Relaxed structures: Ta2WS6

Biaxial strain was applied to Ta2WS6 in the (001) plane. Positive strain is tensile. Indices refer to the conventional cell of the ordered crystal (Cm). On the hexagonal axes of the simpler crystal in which Ta and W aren't told apart, (001) is of the type {0001}. The atoms and the rest of the lattice relaxed, so that the only stress is the imposed one.

Ta2WS6 (Cm), -2% biaxial strain in the (001) plane, relaxed in PBE+D3(BJ) (VASP):
{"group": "Cm", "cell": {"a": 5.527, "b": 9.574, "c": 6.236, "beta": 107.2}, "sites": [["S", "2a", 0.2501, 0.5, 0.2335], ["S", "2a", 0.4274, 0.5, 0.7662], ["S", "4b", 0.2416, 0.164, 0.2335], ["S", "4b", 0.4196, 0.1641, 0.7663], ["Ta", "4b", 0.1666, 0.3334, 0.5001], ["W", "2a", 0.1669, 0, 0.5003]]}

Ta2WS6 (Cm), -1% biaxial strain in the (001) plane, relaxed in PBE+D3(BJ) (VASP):
{"group": "Cm", "cell": {"a": 5.584, "b": 9.672, "c": 6.228, "beta": 107.43}, "sites": [["S", "2a", 0.2507, 0.5, 0.2349], ["S", "2a", 0.4272, 0.5, 0.7647], ["S", "4b", 0.2419, 0.1639, 0.2349], ["S", "4b", 0.4191, 0.164, 0.7648], ["Ta", "4b", 0.1666, 0.3334, 0.5002], ["W", "2a", 0.167, 0, 0.5003]]}

Ta2WS6 (Cm), +1% biaxial strain in the (001) plane, relaxed in PBE+D3(BJ) (VASP):
{"group": "Cm", "cell": {"a": 5.696, "b": 9.867, "c": 6.21, "beta": 107.84}, "sites": [["S", "2a", 0.252, 0.5, 0.2374], ["S", "2a", 0.4267, 0.5, 0.7621], ["S", "4b", 0.2425, 0.1637, 0.2374], ["S", "4b", 0.418, 0.1638, 0.7622], ["Ta", "4b", 0.1666, 0.3333, 0.5002], ["W", "2a", 0.167, 0, 0.5004]]}

Ta2WS6 (Cm), +2% biaxial strain in the (001) plane, relaxed in PBE+D3(BJ) (VASP):
{"group": "Cm", "cell": {"a": 5.753, "b": 9.965, "c": 6.198, "beta": 108.05}, "sites": [["S", "2a", 0.2527, 0.5, 0.2385], ["S", "2a", 0.4264, 0.5, 0.761], ["S", "4b", 0.2427, 0.1636, 0.2385], ["S", "4b", 0.4175, 0.1637, 0.7612], ["Ta", "4b", 0.1667, 0.3333, 0.5002], ["W", "2a", 0.167, 0, 0.5005]]}

Ta2WS6 (Cm), +2% biaxial strain in the (001) plane, other dimensions held, relaxed in PBE+D3(BJ) (VASP):
{"group": "Cm", "cell": {"a": 5.753, "b": 9.965, "c": 6.231, "beta": 107.97}, "sites": [["S", "2a", 0.253, 0.5, 0.2399], ["S", "2a", 0.4261, 0.5, 0.7596], ["S", "4b", 0.2432, 0.1636, 0.2398], ["S", "4b", 0.4171, 0.1637, 0.7598], ["Ta", "4b", 0.1667, 0.3333, 0.5002], ["W", "2a", 0.1669, 0, 0.5004]]}
